W3Mo2Ru3 (Pm)

The starting structure is that of MoRu3 (P6_3/mmc), with 1/2 of the Ru replaced by W in one ordered arrangement.

Structure relaxed by r2SCAN in the program VASP. Relaxed separately: the machine-learned potential PET-OMat-S.

Computing times, on virtual CPUs of a shared Intel Xeon server
Method | k-points | One run
r2SCAN (VASP) | 8×9×8 | not given
r2SCAN (GPAW) | 8×9×8 | 11 min on 8 CPUs
PET-OMat-S | n/a | under 1 s on 1 CPU
One run is the wall time to compute the 8-atom cell from scratch, at fixed geometry with those k-points, plus any analysis of its bands, orbitals and charges, which differs between methods.

The density of states is a broadened average over interpolated bands, and can be 20% or more from the value at the Fermi level itself.

Property | Method and value
Formation energy (eV/atom) | r2SCAN gives 0.179, PET-OMat-S gives 0.147
Volume per atom (Å³) | r2SCAN gives 15.13, PET-OMat-S gives 15.31
Bulk modulus (GPa) | PET-OMat-S gives 273
Density of states at E_F (states/eV per atom) | r2SCAN gives 0.95

It has no band gap in r2SCAN, and the states at the Fermi level are mainly Ru d, W d and Mo d.

At 0 K, PET-OMat-S finds no imaginary vibration in a supercell of 64 atoms. In r2SCAN it is unstable against its elements.

The crystal is monoclinic (Pm). Its primitive cell in fractional coordinates:
a, b, c = 5.489, 4.419, 5.48 Å; α, β, γ = 90°, 114.42°, 90°
Mo 0.6272 0.5 0.3384
Mo 0.3766 0 0.6682
Ru 0.3347 0 0.1675
Ru 0.6569 0.5 0.8417
Ru 0.1296 0.5 0.3676
W 0.8439 0 0.1213
W 0.8739 0 0.6227
W 0.1573 0.5 0.8727